Relaxed structures: Hf3Cu

In Hf3Cu, one Hf atom in 24 (13-fold site) was replaced by Ti, Zr or Mo. All runs used one cell of 32 atoms, in which the atoms and the lattice relaxed.

Ti substituting for Hf (13-fold site) in Hf3Cu (P4/mmm), 1 in 24, relaxed in r2SCAN:
{"group": "I4mm", "cell": {"a": 8.88, "c": 15.658}, "sites": [["Cu", "8d", 0, 0.2394, 0.7522], ["Cu", "8d", 0, 0.2466, 0.2504], ["Hf", "2a", 0, 0, 0.1384], ["Hf", "2a", 0, 0, 0.3606], ["Hf", "2a", 0, 0, 0.6385], ["Hf", "4b", 0, 0.5, 0.1404], ["Hf", "4b", 0, 0.5, 0.3586], ["Hf", "8c", 0.2476, 0.2476, 0.8598], ["Hf", "8c", 0.2498, 0.2498, 0.6394], ["Hf", "8d", 0, 0.2497, 0.9989], ["Hf", "8d", 0, 0.251, 0.4992], ["Ti", "2a", 0, 0, 0.8646]]}

Ti substituting for Hf (13-fold site) in Hf3Cu (P4/mmm), 1 in 24, relaxed in PBEsol:
{"group": "I4mm", "cell": {"a": 8.778, "c": 15.539}, "sites": [["Cu", "8d", 0, 0.2395, 0.7521], ["Cu", "8d", 0, 0.2467, 0.2504], ["Hf", "2a", 0, 0, 0.1375], ["Hf", "2a", 0, 0, 0.362], ["Hf", "2a", 0, 0, 0.6372], ["Hf", "4b", 0, 0.5, 0.1396], ["Hf", "4b", 0, 0.5, 0.3595], ["Hf", "8c", 0.2478, 0.2478, 0.8609], ["Hf", "8c", 0.2498, 0.2498, 0.6386], ["Hf", "8d", 0, 0.2494, 0.9989], ["Hf", "8d", 0, 0.2512, 0.4992], ["Ti", "2a", 0, 0, 0.8654]]}

Zr substituting for Hf (13-fold site) in Hf3Cu (P4/mmm), 1 in 24, relaxed in r2SCAN:
{"group": "I4mm", "cell": {"a": 8.908, "c": 15.708}, "sites": [["Cu", "8d", 0, 0.2505, 0.2499], ["Cu", "8d", 0, 0.2533, 0.749], ["Hf", "2a", 0, 0, 0.1398], ["Hf", "2a", 0, 0, 0.3603], ["Hf", "2a", 0, 0, 0.6396], ["Hf", "4b", 0, 0.5, 0.1393], ["Hf", "4b", 0, 0.5, 0.3611], ["Hf", "8c", 0.2496, 0.2496, 0.3604], ["Hf", "8c", 0.25, 0.25, 0.6397], ["Hf", "8d", 0, 0.2498, 0.5001], ["Hf", "8d", 0, 0.2508, 0.0008], ["Zr", "2a", 0, 0, 0.8602]]}

Zr substituting for Hf (13-fold site) in Hf3Cu (P4/mmm), 1 in 24, relaxed in PBEsol:
{"group": "I4mm", "cell": {"a": 8.805, "c": 15.588}, "sites": [["Cu", "8d", 0, 0.2508, 0.2499], ["Cu", "8d", 0, 0.2528, 0.7492], ["Hf", "2a", 0, 0, 0.1387], ["Hf", "2a", 0, 0, 0.3611], ["Hf", "2a", 0, 0, 0.6387], ["Hf", "4b", 0, 0.5, 0.1383], ["Hf", "4b", 0, 0.5, 0.362], ["Hf", "8c", 0.2497, 0.2497, 0.3613], ["Hf", "8c", 0.25, 0.25, 0.6387], ["Hf", "8d", 0, 0.2497, 0.5001], ["Hf", "8d", 0, 0.2509, 0.0007], ["Zr", "2a", 0, 0, 0.8613]]}

Mo substituting for Hf (13-fold site) in Hf3Cu (P4/mmm), 1 in 24, relaxed in r2SCAN:
{"group": "I4mm", "cell": {"a": 8.851, "c": 15.708}, "sites": [["Cu", "8d", 0, 0.2307, 0.75], ["Cu", "8d", 0, 0.2434, 0.252], ["Hf", "2a", 0, 0, 0.1393], ["Hf", "2a", 0, 0, 0.3607], ["Hf", "2a", 0, 0, 0.6351], ["Hf", "4b", 0, 0.5, 0.1419], ["Hf", "4b", 0, 0.5, 0.358], ["Hf", "8c", 0.2429, 0.2429, 0.8587], ["Hf", "8c", 0.2493, 0.2493, 0.1392], ["Hf", "8d", 0, 0.2525, 0.0008], ["Hf", "8d", 0, 0.2528, 0.498], ["Mo", "2a", 0, 0, 0.8701]]}

Mo substituting for Hf (13-fold site) in Hf3Cu (P4/mmm), 1 in 24, relaxed in PBEsol:
{"group": "I4mm", "cell": {"a": 8.771, "c": 15.531}, "sites": [["Cu", "8d", 0, 0.229, 0.7503], ["Cu", "8d", 0, 0.2417, 0.2519], ["Hf", "2a", 0, 0, 0.1375], ["Hf", "2a", 0, 0, 0.3631], ["Hf", "2a", 0, 0, 0.6332], ["Hf", "4b", 0, 0.5, 0.1417], ["Hf", "4b", 0, 0.5, 0.3578], ["Hf", "8c", 0.2438, 0.2438, 0.8596], ["Hf", "8c", 0.2496, 0.2496, 0.1386], ["Hf", "8d", 0, 0.2527, 0.0006], ["Hf", "8d", 0, 0.2532, 0.498], ["Mo", "2a", 0, 0, 0.8714]]}
